Relaxed structures: WMoSTe3

In WMoSTe3, one Te atom in 12 (site 3 of 6) was replaced by Cl, Br or I. All runs used one cell of 24 atoms, in which the atoms and the lattice relaxed.

WMoSTe3 (Pm), relaxed in r2SCAN+D3(BJ):
{"group": "Pm", "cell": {"a": 6.274, "b": 3.366, "c": 13.793, "beta": 90.14}, "sites": [["Mo", "1a", 0.6608, 0, 0.9991], ["Mo", "1a", 0.9829, 0, 0.4845], ["S", "1a", 0.2402, 0, 0.615], ["S", "1b", 0.0824, 0.5, 0.3696], ["Te", "1a", 0.2728, 0, 0.1025], ["Te", "1a", 0.5861, 0, 0.3824], ["Te", "1a", 0.9216, 0, 0.8419], ["Te", "1b", 0.409, 0.5, 0.8828], ["Te", "1b", 0.7255, 0.5, 0.6026], ["Te", "1b", 0.7646, 0.5, 0.143], ["W", "1b", 0.0228, 0.5, 0.9863], ["W", "1b", 0.3313, 0.5, 0.4998]]}

WMoSTe3 (Pm), relaxed in rVV10:
{"group": "Pm", "cell": {"a": 6.38, "b": 3.418, "c": 13.855, "beta": 90.14}, "sites": [["Mo", "1b", 0.6629, 0.5, 0.9991], ["Mo", "1b", 0.9821, 0.5, 0.4844], ["S", "1a", 0.0817, 0, 0.3685], ["S", "1b", 0.2385, 0.5, 0.6166], ["Te", "1a", 0.4106, 0, 0.8811], ["Te", "1a", 0.7238, 0, 0.6045], ["Te", "1a", 0.7665, 0, 0.145], ["Te", "1b", 0.2739, 0.5, 0.1038], ["Te", "1b", 0.5851, 0.5, 0.3811], ["Te", "1b", 0.9224, 0.5, 0.8393], ["W", "1a", 0.0234, 0, 0.9858], ["W", "1a", 0.329, 0, 0.5003]]}

Cl substituting for Te (site 3 of 6) in WMoSTe3 (Pm), 1 in 12, relaxed in r2SCAN+D3(BJ):
24
Lattice="0 -6.7272 0 6.2423 -3.3636 0.0143 0.0296 3.3636 13.6768" pbc="T T T"
W 6.084 -3.364 0.135
W 6.12 -6.727 0.18
Te 3.672 -6.727 1.6
Te 3.65 -3.364 1.552
Te 0.494 -5.062 2.13
Te 0.494 -1.665 2.13
S 4.766 -5.029 5.286
S 4.766 -1.698 5.286
Te 1.737 0 5.438
Te 1.741 -3.364 5.452
W 4.203 -6.727 6.854
W 4.183 -3.364 6.899
Mo 0.127 -1.659 7.077
Mo 0.127 1.659 7.077
Te 2.591 -5.069 8.502
Te 2.591 -1.658 8.502
S 5.741 -6.727 8.656
S 5.753 -3.364 8.699
Te 1.445 -3.364 11.598
Cl 1.536 0 12.051
Te 4.583 -5.029 12.195
Te 4.583 -1.698 12.195
Mo 2.14 -1.791 13.639
Mo 2.14 1.791 13.639

Cl substituting for Te (site 3 of 6) in WMoSTe3 (Pm), 1 in 12, relaxed in rVV10:
24
Lattice="0 -6.8167 0 6.352 -3.4083 0.0214 0.0454 3.4083 13.7569" pbc="T T T"
W 6.178 -3.408 0.148
W 6.213 -6.817 0.192
Te 3.721 -6.817 1.641
Te 3.696 -3.408 1.589
Te 0.488 -5.129 2.177
Te 0.488 -1.688 2.177
S 4.876 -5.096 5.301
S 4.876 -1.72 5.301
Te 1.798 0 5.441
Te 1.802 -3.408 5.455
W 4.305 -6.817 6.892
W 4.284 -3.408 6.938
Mo 0.148 -1.684 7.116
Mo 0.148 1.684 7.116
Te 2.651 -5.14 8.573
Te 2.651 -1.677 8.573
S 5.857 -6.817 8.725
S 5.873 -3.408 8.767
Te 1.465 -3.408 11.642
Cl 1.571 0 12.111
Te 4.663 -5.096 12.251
Te 4.663 -1.721 12.251
Mo 2.18 -1.823 13.726
Mo 2.18 1.823 13.726

Br substituting for Te (site 3 of 6) in WMoSTe3 (Pm), 1 in 12, relaxed in r2SCAN+D3(BJ):
24
Lattice="0 -6.7636 0 6.2441 -3.3818 0.0116 0.0241 3.3818 13.6812" pbc="T T T"
W 6.122 -6.764 0.194
W 6.089 -3.382 0.15
Te 3.677 -6.764 1.62
Te 3.654 -3.382 1.56
Te 0.497 -5.089 2.143
Te 0.497 -1.674 2.143
S 4.76 -5.058 5.285
S 4.76 -1.706 5.285
Te 1.725 0 5.443
Te 1.728 -3.382 5.456
W 4.197 -6.764 6.849
W 4.178 -3.382 6.891
Mo 0.12 -1.667 7.076
Mo 0.12 1.667 7.076
Te 2.592 -5.092 8.488
Te 2.592 -1.672 8.488
S 5.738 -6.764 8.648
S 5.744 -3.382 8.69
Te 1.447 -3.382 11.625
Br 1.536 0 11.907
Te 4.585 -5.052 12.229
Te 4.585 -1.712 12.229
Mo 2.141 -1.802 13.659
Mo 2.141 1.802 13.659

Br substituting for Te (site 3 of 6) in WMoSTe3 (Pm), 1 in 12, relaxed in rVV10:
24
Lattice="0 -6.861 0 6.3525 -3.4305 0.0164 0.0351 3.4305 13.752" pbc="T T T"
W 6.216 -6.861 0.205
W 6.181 -3.431 0.16
Te 3.698 -3.431 1.593
Te 3.726 -6.861 1.66
Te 0.492 -5.163 2.188
Te 0.492 -1.698 2.188
S 4.863 -5.131 5.295
S 4.863 -1.73 5.295
Te 1.781 0 5.446
Te 1.783 -3.431 5.457
W 4.295 -6.861 6.882
W 4.275 -3.431 6.925
Mo 0.138 -1.694 7.112
Mo 0.138 1.694 7.112
Te 2.652 -5.168 8.552
Te 2.652 -1.693 8.552
S 5.852 -6.861 8.712
S 5.862 -3.431 8.752
Te 1.462 -3.431 11.656
Br 1.565 0 11.949
Te 4.661 -5.123 12.274
Te 4.661 -1.738 12.274
Mo 2.175 -1.839 13.735
Mo 2.175 1.839 13.735

I substituting for Te (site 3 of 6) in WMoSTe3 (Pm), 1 in 12, relaxed in r2SCAN+D3(BJ):
24
Lattice="0 -6.8027 0 6.2538 -3.4014 0.0048 0.0104 3.4014 13.7462" pbc="T T T"
Mo 2.124 -5.203 0.01
Mo 2.124 -1.599 0.01
W 6.13 -6.803 0.218
W 6.1 -3.401 0.181
Te 3.666 -3.401 1.588
Te 3.688 -6.803 1.651
Te 0.5 -5.118 2.172
Te 0.5 -1.685 2.172
S 4.757 -5.1 5.296
S 4.757 -1.703 5.296
Te 1.713 -3.401 5.466
Te 1.715 0 5.47
W 4.184 -6.803 6.872
W 4.187 -3.401 6.88
Mo 0.109 -5.087 7.091
Mo 0.109 -1.716 7.091
Te 2.595 -5.107 8.487
Te 2.595 -1.696 8.487
S 5.726 -6.803 8.678
S 5.75 -3.401 8.667
Te 1.441 -3.401 11.733
I 1.52 0 11.806
Te 4.58 -5.079 12.344
Te 4.58 -1.724 12.344

I substituting for Te (site 3 of 6) in WMoSTe3 (Pm), 1 in 12, relaxed in rVV10:
24
Lattice="0 -6.9097 0 6.3602 -3.4548 0.0067 0.0147 3.4548 13.8072" pbc="T T T"
Mo 2.145 -5.302 0.013
Mo 2.145 -1.608 0.013
W 6.226 -6.91 0.231
W 6.19 -3.455 0.187
Te 3.707 -3.455 1.616
Te 3.735 -6.91 1.691
Te 0.495 -5.2 2.217
Te 0.495 -1.71 2.217
S 4.854 -5.178 5.3
S 4.854 -1.732 5.3
Te 1.762 -3.455 5.467
Te 1.763 0 5.468
W 4.28 -6.91 6.895
W 4.277 -3.455 6.909
Mo 0.125 -5.176 7.123
Mo 0.125 -1.733 7.123
Te 2.655 -5.188 8.542
Te 2.655 -1.721 8.542
S 5.841 -6.91 8.726
S 5.861 -3.455 8.727
Te 1.445 -3.455 11.75
I 1.543 0 11.842
Te 4.647 -5.155 12.378
Te 4.647 -1.755 12.378
